Relaxed structures: Zn2SeTe

The amount of I in Zn2SeTe was varied, by putting it in place of one Se atom (site 2 of 2) in cells of 32 and 16 atoms. In each cell the atoms and the lattice relaxed.

Zn2SeTe (Cm), relaxed in r2SCAN:
{"group": "Cm", "cell": {"a": 13.804, "b": 4.174, "c": 7.207, "beta": 100.21}, "sites": [["Se", "2a", 0.0717, 0, 0.7087], ["Se", "2a", 0.3174, 0.5, 0.9454], ["Te", "2a", 0.0692, 0.5, 0.1985], ["Te", "2a", 0.323, 0, 0.4592], ["Zn", "2a", 0.0163, 0.5, 0.5324], ["Zn", "2a", 0.253, 0, 0.7778], ["Zn", "2a", 0.2629, 0.5, 0.2512], ["Zn", "2a", 0.4995, 0.5, 0.9995]]}

I substituting for Se (site 2 of 2) in Zn2SeTe (Cm), 12.5% I, relaxed in r2SCAN:
32
Lattice="5.6749 -2.119 7.1392 6.9515 6.3833 0.0144 -8.2241 2.132 7.1263" pbc="T T T"
Te 0.708 2.13 1.368
Zn 3.321 2.134 1.789
Te 3.855 4.252 3.256
Zn -0.528 2.434 3.65
Zn 6.415 3.954 3.667
I 0.092 0 5.03
Se 7.057 2.07 5.074
Se 0.101 4.317 5.068
Zn 2.874 0.007 5.625
Zn -4.426 2.154 5.584
Zn 2.546 4.262 5.58
Se -3.747 4.261 6.739
Se 3.236 2.164 6.766
Se 10.179 4.226 6.764
Se 3.161 6.395 6.759
Zn 5.685 2.157 7.142
Zn -1.306 4.259 7.115
Zn -1.277 8.501 7.137
Zn 5.497 6.394 7.434
Te -0.567 6.369 8.514
Te -0.563 2.171 8.554
Te 6.399 4.245 8.586
Zn 2.058 2.144 8.936
Zn 9.035 4.283 8.94
Zn 2.037 6.368 8.957
Te -4.296 2.132 10.348
Te 2.583 0.022 10.398
Te 2.633 4.259 10.398
Zn -1.711 2.106 10.95
Zn 5.222 4.298 10.976
Se -1.18 0.012 12.191
Zn 1.283 4.246 12.685

I substituting for Se (site 2 of 2) in Zn2SeTe (Cm), 12.5% I, relaxed in PBEsol:
32
Lattice="5.6448 -2.0851 7.0971 6.9171 6.323 0.0247 -8.1754 2.1147 7.0851" pbc="T T T"
Te 0.714 2.105 1.366
Zn 3.309 2.12 1.782
Te 3.835 4.215 3.248
Zn -0.526 2.412 3.629
Zn 6.382 3.94 3.653
I 0.089 0.003 5.004
Se 7.021 2.06 5.052
Se 0.106 4.279 5.051
Zn 2.828 0.017 5.58
Zn -4.403 2.138 5.552
Zn 2.531 4.226 5.551
Se 3.222 2.146 6.733
Se -3.719 4.225 6.706
Se 10.127 4.196 6.733
Se 3.153 6.337 6.728
Zn 5.656 2.146 7.105
Zn -1.293 4.228 7.083
Zn 5.483 6.343 7.389
Te -0.549 2.16 8.513
Te 6.375 4.209 8.547
Te -0.548 6.318 8.476
Zn 2.053 2.133 8.889
Zn 8.989 4.259 8.893
Zn 2.04 6.317 8.912
Te 2.569 0.03 10.346
Te -4.266 2.119 10.291
Te 2.628 4.226 10.349
Zn -1.701 2.103 10.884
Zn 5.197 4.275 10.913
Se -1.169 0.027 12.121
Zn 1.277 4.224 12.612
Zn 4.38 6.343 14.201

I substituting for Se (site 2 of 2) in Zn2SeTe (Cm), 25% I, relaxed in r2SCAN:
16
Lattice="-7.0476 2.1539 -0.0128 1.289 4.3103 -7.202 1.293 -4.2921 -7.1905" pbc="T T T"
Zn -1.072 -0.01 -12.588
Te -0.537 2.177 -11.164
I -4.357 2.17 -9.338
Zn -1.887 -2.155 -8.764
Zn -1.499 2.17 -8.696
Se -1.227 -0.015 -7.568
Se -1.192 4.345 -7.576
Zn 1.251 4.305 -7.207
Zn 1.14 0.012 -6.96
Te -5.03 -0.005 -5.807
Te -5.019 4.334 -5.8
Zn -2.41 0.035 -5.386
Te -1.848 2.154 -3.915
Zn -6.301 0.265 -3.522
Zn -6.313 4.039 -3.523
Se -5.657 2.154 -2.084

I substituting for Se (site 2 of 2) in Zn2SeTe (Cm), 25% I, relaxed in PBEsol:
16
Lattice="-6.9973 2.128 -0.0106 1.2831 4.2621 -7.1445 1.281 -4.2564 -7.1415" pbc="T T T"
Zn -1.065 -0.022 -12.497
Te -0.531 2.14 -11.077
I -4.325 2.135 -9.265
Zn -1.873 -2.142 -8.715
Zn -1.535 2.14 -8.647
Se -1.222 -0.025 -7.518
Se -1.183 4.292 -7.519
Zn 1.245 4.26 -7.145
Zn 1.137 0.007 -6.916
Te -4.991 -0.02 -5.759
Te -4.976 4.283 -5.75
Zn -2.39 0.029 -5.347
Te -1.825 2.126 -3.883
Zn -6.253 0.248 -3.486
Zn -6.253 4.007 -3.481
Se -5.61 2.126 -2.055
